Relaxed structures: HfZrZn4

In HfZrZn4, one Hf atom in 4 was replaced by Ti or Y. All runs used one cell of 24 atoms, in which the atoms and the lattice relaxed.

HfZrZn4 (F-43m), relaxed in LDA (our DFT code):
{"group": "F-43m", "cell": {"a": 7.171}, "sites": [["Hf", "4a", 0, 0, 0], ["Zn", "16e", 0.125, 0.125, 0.625], ["Zr", "4c", 0.25, 0.25, 0.25]]}

HfZrZn4 (F-43m), relaxed in r2SCAN+rVV10 (our DFT code):
{"group": "F-43m", "cell": {"a": 7.284}, "sites": [["Hf", "4a", 0, 0, 0], ["Zn", "16e", 0.1251, 0.1251, 0.6251], ["Zr", "4c", 0.25, 0.25, 0.25]]}

Ti substituting for Hf in HfZrZn4 (F-43m), 1 in 4, spin-polarized, relaxed in r2SCAN (our DFT code):
{"group": "P-43m", "cell": {"a": 7.297}, "sites": [["Hf", "3c", 0, 0.5, 0.5], ["Ti", "1a", 0, 0, 0], ["Zn", "4e", 0.3751, 0.3751, 0.6249], ["Zn", "12i", 0.1249, 0.1249, 0.6256], ["Zr", "4e", 0.2466, 0.2466, 0.2466]]}

Ti substituting for Hf in HfZrZn4 (F-43m), 1 in 4, spin-polarized, relaxed in PBEsol (GPAW):
{"group": "P-43m", "cell": {"a": 7.234}, "sites": [["Hf", "3c", 0, 0.5, 0.5], ["Ti", "1a", 0, 0, 0], ["Zn", "4e", 0.3753, 0.3753, 0.6247], ["Zn", "12i", 0.1251, 0.1251, 0.6254], ["Zr", "4e", 0.2449, 0.2449, 0.2449]]}

Ti substituting for Hf in HfZrZn4 (F-43m), 1 in 4, spin-polarized, relaxed in LDA (our DFT code) (doubtful):
{"group": "P-43m", "cell": {"a": 7.149}, "sites": [["Hf", "3c", 0, 0.5, 0.5], ["Ti", "1a", 0, 0, 0], ["Zn", "4e", 0.3754, 0.3754, 0.6246], ["Zn", "12i", 0.1252, 0.1252, 0.6254], ["Zr", "4e", 0.2445, 0.2445, 0.2445]]}

Ti substituting for Hf in HfZrZn4 (F-43m), 1 in 4, spin-polarized, relaxed in r2SCAN+rVV10 (our DFT code):
{"group": "P-43m", "cell": {"a": 7.267}, "sites": [["Hf", "3c", 0, 0.5, 0.5], ["Ti", "1a", 0, 0, 0], ["Zn", "4e", 0.3751, 0.3751, 0.6249], ["Zn", "12i", 0.1249, 0.1249, 0.6257], ["Zr", "4e", 0.2467, 0.2467, 0.2467]]}

Ti substituting for Hf in HfZrZn4 (F-43m), 1 in 4, spin-polarized, relaxed in HSE06 (our DFT code):
{"group": "P-43m", "cell": {"a": 7.36}, "sites": [["Hf", "3c", 0, 0.5, 0.5], ["Ti", "1a", 0, 0, 0], ["Zn", "4e", 0.3753, 0.3753, 0.6247], ["Zn", "12i", 0.1248, 0.1248, 0.6255], ["Zr", "4e", 0.2469, 0.2469, 0.2469]]}

Y substituting for Hf in HfZrZn4 (F-43m), 1 in 4, relaxed in r2SCAN (our DFT code):
{"group": "P-43m", "cell": {"a": 7.354}, "sites": [["Hf", "3c", 0, 0.5, 0.5], ["Y", "1a", 0, 0, 0], ["Zn", "4e", 0.3762, 0.3762, 0.6238], ["Zn", "12i", 0.1283, 0.1283, 0.6192], ["Zr", "4e", 0.249, 0.249, 0.249]]}

Y substituting for Hf in HfZrZn4 (F-43m), 1 in 4, relaxed in PBEsol (GPAW):
{"group": "P-43m", "cell": {"a": 7.296}, "sites": [["Hf", "3c", 0, 0.5, 0.5], ["Y", "1a", 0, 0, 0], ["Zn", "4e", 0.376, 0.376, 0.624], ["Zn", "12i", 0.1277, 0.1277, 0.6199], ["Zr", "4e", 0.2506, 0.2506, 0.2506]]}

Y substituting for Hf in HfZrZn4 (F-43m), 1 in 4, relaxed in LDA (our DFT code):
{"group": "P-43m", "cell": {"a": 7.21}, "sites": [["Hf", "3c", 0, 0.5, 0.5], ["Y", "1a", 0, 0, 0], ["Zn", "4e", 0.376, 0.376, 0.624], ["Zn", "12i", 0.1279, 0.1279, 0.6198], ["Zr", "4e", 0.2499, 0.2499, 0.2499]]}

Y substituting for Hf in HfZrZn4 (F-43m), 1 in 4, relaxed in r2SCAN+rVV10 (our DFT code):
{"group": "P-43m", "cell": {"a": 7.325}, "sites": [["Hf", "3c", 0, 0.5, 0.5], ["Y", "1a", 0, 0, 0], ["Zn", "4e", 0.3762, 0.3762, 0.6238], ["Zn", "12i", 0.1282, 0.1282, 0.6193], ["Zr", "4e", 0.2489, 0.2489, 0.2489]]}

Y substituting for Hf in HfZrZn4 (F-43m), 1 in 4, relaxed in HSE06 (our DFT code):
{"group": "P-43m", "cell": {"a": 7.421}, "sites": [["Hf", "3c", 0, 0.5, 0.5], ["Y", "1a", 0, 0, 0], ["Zn", "4e", 0.3764, 0.3764, 0.6236], ["Zn", "12i", 0.1285, 0.1285, 0.6186], ["Zr", "4e", 0.2475, 0.2475, 0.2475]]}
